Relaxed structures from a DFT study of Nb on Ta's site in Ta3N5 (Cmcm)

They can include metastable forms and reference structures, such as a clean host or a free molecule. Learned potentials proposed many of the starting structures, and made any amorphous part.

A periodic cell (N50NbTa29, charge -2), relaxed in DD-RSH-CAM:
80
Lattice="0 -10.2616 0 0 0 10.2984 -9.6807 -5.1308 0" pbc="T T T"
Ta -7.74 -11.644 0.624
Ta -3.863 -11.632 0.621
Ta -9.673 -6.491 0.619
Ta -5.805 -6.503 0.626
Ta -1.937 -6.514 0.632
N -9.675 -12.233 0.773
N -5.794 -12.233 0.784
N -7.757 -7.11 0.762
N -3.884 -7.107 0.763
N -1.932 -1.976 0.776
N -9.677 -14.906 1.224
N -7.749 -9.78 1.226
N -3.881 -9.775 1.225
N -5.803 -4.651 1.225
N -1.933 -4.654 1.224
N -7.732 -12.698 2.575
Ta -7.756 -8.249 2.588
Ta -3.894 -8.245 2.583
Ta -0.018 -8.241 2.579
N -5.824 -7.565 2.572
N -1.943 -7.571 2.57
Ta -5.811 -3.112 2.588
Ta -1.936 -3.116 2.591
N -3.861 -2.431 2.577
N -0.004 -2.433 2.576
N -7.748 -9.781 3.941
N -3.883 -9.772 3.937
N -0.013 -9.772 3.933
N -1.952 -4.656 3.941
N -5.817 -4.65 3.939
N -9.672 -12.219 4.356
N -5.791 -12.233 4.372
N -7.754 -7.107 4.398
N -3.881 -7.105 4.388
N -1.933 -1.978 4.388
Ta -7.75 -11.653 4.539
Ta -3.86 -11.626 4.542
Ta -9.662 -6.479 4.542
Ta -5.8 -6.498 4.537
Ta -1.933 -6.523 4.54
Ta -7.747 -8.886 5.768
Ta -3.86 -8.86 5.777
Nb -0.002 -8.87 5.785
Ta -1.95 -3.764 5.773
Ta -5.826 -3.747 5.788
N -7.731 -13.392 5.896
N -5.822 -8.282 5.934
N -1.944 -8.266 5.916
N -0.003 -3.154 5.93
N -3.861 -3.142 5.906
N -7.734 -10.743 6.374
N -3.857 -10.731 6.372
N -9.664 -5.594 6.366
N -5.801 -5.606 6.376
N -1.922 -5.616 6.376
N -5.79 -12.964 7.741
Ta -7.741 -12.281 7.72
Ta -3.869 -12.266 7.724
N -7.754 -7.825 7.733
N -3.883 -7.832 7.738
Ta -5.797 -7.152 7.728
Ta -1.91 -7.161 7.726
Ta -9.678 -7.143 7.723
N -1.934 -2.694 7.731
N -9.671 -12.948 7.761
N -7.735 -10.744 9.085
N -3.861 -10.735 9.085
N -9.676 -5.601 9.083
N -5.81 -5.609 9.086
N -1.948 -5.617 9.085
N -5.822 -8.281 9.534
N -0.005 -3.151 9.527
N -7.727 -13.407 9.569
N -1.939 -8.279 9.558
N -3.859 -3.144 9.554
Ta -7.746 -8.887 9.69
Ta -3.87 -8.871 9.681
Ta 0 -8.868 9.671
Ta -5.814 -3.754 9.682
Ta -1.944 -3.766 9.688

A periodic cell (N50NbTa29, charge +1, net moment 1 μB), relaxed in DD-RSH-CAM:
80
Lattice="0 -10.2616 0 0 0 10.2984 -9.6807 -5.1308 0" pbc="T T T"
Ta -7.74 -11.686 0.64
Ta -3.885 -11.646 0.63
Ta -9.678 -6.548 0.647
Ta -5.789 -6.516 0.631
N -7.743 -7.13 0.747
Ta -1.934 -6.553 0.657
N -1.943 -1.998 0.748
N -9.679 -12.311 0.797
N -5.818 -12.26 0.771
N -3.864 -7.128 0.769
N -7.731 -9.82 1.226
N -3.873 -9.801 1.231
N -0.007 -9.835 1.22
N -5.814 -4.672 1.225
N -1.954 -4.689 1.23
Ta -7.685 -8.291 2.534
N -5.797 -7.597 2.545
Ta -2.015 -3.159 2.541
N -3.893 -2.464 2.55
N -0.003 -2.495 2.486
N -7.754 -12.721 2.587
Ta -3.874 -8.277 2.582
Ta -0.018 -8.324 2.606
N -1.936 -7.588 2.585
Ta -5.836 -3.151 2.58
N -7.713 -9.776 3.94
N -3.864 -9.779 3.95
N -5.817 -4.65 3.949
N -1.958 -4.643 3.945
N -0.009 -9.851 4.036
N -7.717 -7.155 4.325
N -1.965 -2.019 4.326
N -5.786 -12.222 4.359
N -3.895 -7.098 4.364
N -0.002 -7.077 4.362
Ta -9.673 -6.741 4.35
Ta -7.692 -11.614 4.527
Ta -3.861 -11.635 4.539
Ta -5.805 -6.5 4.546
Ta -1.981 -6.479 4.541
N -0.03 -0.028 5.494
Ta -7.72 -8.864 5.772
Ta -3.868 -8.871 5.773
Ta -5.809 -3.749 5.782
Ta -1.96 -3.736 5.778
Nb -9.677 -13.592 5.872
N -7.678 -13.327 5.916
N -5.813 -8.278 5.93
N -1.997 -8.185 5.94
N -9.677 -8.09 5.935
N -3.861 -3.145 5.918
N -7.762 -10.706 6.375
N -3.845 -10.738 6.369
N -5.819 -5.612 6.372
N -1.92 -5.572 6.385
Ta -3.861 -12.258 7.733
Ta -7.683 -12.241 7.743
Ta -5.793 -7.138 7.741
N -5.778 -12.955 7.759
N -9.675 -12.887 7.788
N -7.728 -7.852 7.758
N -3.888 -7.822 7.765
Ta -1.973 -7.113 7.76
N -1.942 -2.71 7.76
Ta -9.67 -7.285 7.939
N -9.666 -5.632 8.982
N -7.686 -10.759 9.098
N -3.869 -10.754 9.09
N -5.808 -5.625 9.09
N -1.983 -5.628 9.108
N -7.746 -13.425 9.55
N -9.675 -8.356 9.546
N -5.789 -8.303 9.553
N -1.927 -8.299 9.55
N -3.884 -3.172 9.56
Ta -7.667 -8.928 9.702
Ta -3.859 -8.905 9.692
Ta -0.002 -8.886 9.681
Ta -5.824 -3.774 9.682
Ta -2.015 -3.794 9.705
